Magnetic moments of GdNi9Pb2 (P4/mbm)

The starting structure is that of CeNi9In2 (P4/mbm), with Ce replaced by Gd, and In replaced by Pb.

VASP relaxed the atoms and the lattice in PBE+U, with PBE PAW potentials (Ni_pv, Gd, Pb_d), a 520 eV cutoff, Gaussian smearing of 0.1 eV, U = 6 eV on Gd f and 3×3×5 k-points along the computed cell's own vectors. The spins are collinear and spin–orbit coupling is left out, so no moment has an orbital part. An atom's moment is the part within a sphere round it, so the atoms' moments needn't add up to the cell's. In a test, a search of spin orders like the one below ended with antiparallel spins for three in four known antiferromagnets, and with parallel ones for seven in eight ferromagnets.

Computing times, on virtual CPUs of a shared server
Method | k-points | Work | Runs | Total CPU time
PBE+U (VASP) | 3×3×5 | 1 cell of 24 atoms, relaxed | 10 | 26 h
A total includes any relaxation, mostly from another method's geometry, and further runs for band edges, spin states, other properties or references, whose cells and meshes can differ.

The PBE+U formation energy is against the pure elements, each relaxed by the same method, and has no fitted corrections. In a test on known compounds, such values lay typically 0.05 eV per atom from measured enthalpies, and over 0.18 in one case of ten. It doesn't show whether the crystal is stable against other compounds.

Net spin moment of the 24-atom cell: PBE+U gives 0.00 μB
Formation energy: PBE+U gives −0.055 eV/atom
Volume: PBE+U gives 14.23 Å³ per atom

In PBE+U the state given has antiparallel spins that cancel, and no gap or one of under 0.1 eV. Its spins started with sizes of 7 μB on Gd. The crystal was first relaxed from a start with the spin of Gd opposed to those of the 3d metals, and two other patterns of signs were then tried at that geometry. The lower lay 2 meV per atom of Gd below the first state, so it was relaxed in its turn and is the one given. The first had antiparallel spins that don't cancel, with a net moment of 11.56 μB for this cell. So small a difference leaves the true order open. The relaxation kept the symmetry of the atoms and their starting spins. Any distortions of under 0.02 Å were then averaged out.

The crystal is tetragonal (P4/mbm). Its 24-atom cell in JSON:
{"lattice_angstrom": [[8.2864, 0.0, 0.0], [0.0, 8.2864, 0.0], [0.0, 0.0, 4.9743]], "species": ["Ni", "Ni", "Ni", "Ni", "Ni", "Ni", "Ni", "Ni", "Ni", "Ni", "Ni", "Ni", "Ni", "Ni", "Ni", "Ni", "Ni", "Ni", "Gd", "Gd", "Pb", "Pb", "Pb", "Pb"], "fractional": [[0.1731, 0.6731, 0.7476], [0.8269, 0.3269, 0.7476], [0.3269, 0.1731, 0.7476], [0.6731, 0.8269, 0.7476], [0.8269, 0.3269, 0.2524], [0.1731, 0.6731, 0.2524], [0.6731, 0.8269, 0.2524], [0.3269, 0.1731, 0.2524], [0.7031, 0.5648, 0.5], [0.2969, 0.4352, 0.5], [0.7969, 0.0648, 0.5], [0.2031, 0.9352, 0.5], [0.5648, 0.2969, 0.5], [0.4352, 0.7031, 0.5], [0.0648, 0.2031, 0.5], [0.9352, 0.7969, 0.5], [0.0, 0.5, 0.5], [0.5, 0.0, 0.5], [0.5, 0.5, 0.0], [0.0, 0.0, 0.0], [0.6302, 0.1302, 0.0], [0.3698, 0.8698, 0.0], [0.8698, 0.6302, 0.0], [0.1302, 0.3698, 0.0]]}

Spin moments in μB, in the same order of atoms:
PBE+U: 0.00 0.00 0.00 0.00 0.00 0.00 0.00 0.00 −0.04 −0.04 0.04 0.04 −0.04 −0.04 0.04 0.04 0.00 0.00 6.90 −6.90 0.00 0.00 0.00 0.00